Crystal record: Mn2Hf2ZrS8 (C2)

Mn2Hf2ZrS8 was derived from Mn2Zr3S8 (C2/m) by replacing 66.7% of the Zr by Hf in an ordered pattern.

HSE06: hybrid DFT (VASP), gave the structure
r2SCAN: meta-GGA DFT (VASP), relaxed for itself
PET-OMat-S: machine-learned potential, relaxed for itself

Computing times, on virtual CPUs of a shared Intel Xeon server
Method | k-points | One run
HSE06 (VASP) | 2×2×2 | not given
r2SCAN (VASP) | 5×5×5 | not given
PET-OMat-S | n/a | under 1 s on 1 CPU
PBEsol+DMFT (w2dynamics) | 6×6×6 | 19 min on 8 CPUs
One run is the wall time to compute the 13-atom cell from scratch, at fixed geometry with those k-points, plus any analysis of its bands, orbitals and charges, which differs between methods. Semilocal runs correct the energies, forces and stresses of HSE06 (VASP) for a coarse k-mesh, and a single run's time leaves them out. DMFT's k-points and times are for primitive cells, which can have fewer atoms, and one run covers its bands and all the iterations of its loop.

The formation energy's elemental references include antiferromagnetic fcc Mn and the S8 molecule. The HSE06 k-mesh is coarse, which can put its gap about 0.1 eV off. The spins were started parallel, and another order may lie lower.

The crystal is monoclinic (C2). Its primitive cell in POSCAR format:
Mn2Hf2ZrS8
1.0
6.0612 -3.6577 -0.0334
6.0612 3.6577 -0.0334
-0.6853 0 6.3783
S Mn Hf Zr
8 2 2 1
Direct
0.1135 0.1174 0.3501
0.8826 0.8865 0.6499
0.3838 0.3791 0.6206
0.6209 0.6162 0.3794
0.887 0.3616 0.8521
0.1113 0.6389 0.1438
0.6384 0.113 0.1479
0.3611 0.8887 0.8562
0.2827 0.2825 0.933
0.7175 0.7173 0.067
0.9987 0.0013 0
0.747 0.253 0.5
0.2555 0.7445 0.5

At 0 K, PET-OMat-S finds no imaginary vibration in a supercell of 26 atoms.

Property | HSE06 | r2SCAN | PET-OMat-S
Band gap (eV) | 1.40 | 0.58 | n/a
Formation energy (eV/atom) | −1.525 | −1.575 | −1.238
Spin moment per atom (μB) | 0.77 | 0.77 | n/a
Volume per atom (Å³) | 21.74 | 21.47 | 21.59
Bulk modulus (GPa) | n/a | n/a | 55
Harmonic-mean electron mass (m_e) | n/a | 0.691 | n/a

In HSE06 the conduction edge is mainly Zr d and Hf d. PBEsol in the program GPAW disagrees on the band gap, giving 0.00 eV. Local-orbital PBEsol in the program SIESTA disagrees on the band gap, giving 0.11 eV. Dynamical mean-field theory (PBEsol+DMFT in w2dynamics; U = 6 eV and J = 0.76 eV on Mn d; a static U of 3 eV on S p) describes the paramagnet at 600 K. Such results depend on U and J, and a gap is typically 0.6 eV off. The paramagnet is an insulator, whose states are 27% Mn d just below the gap and 2% just above. It has a gap of about 1.1 eV and unscreened d moments of up to 4.8 μB.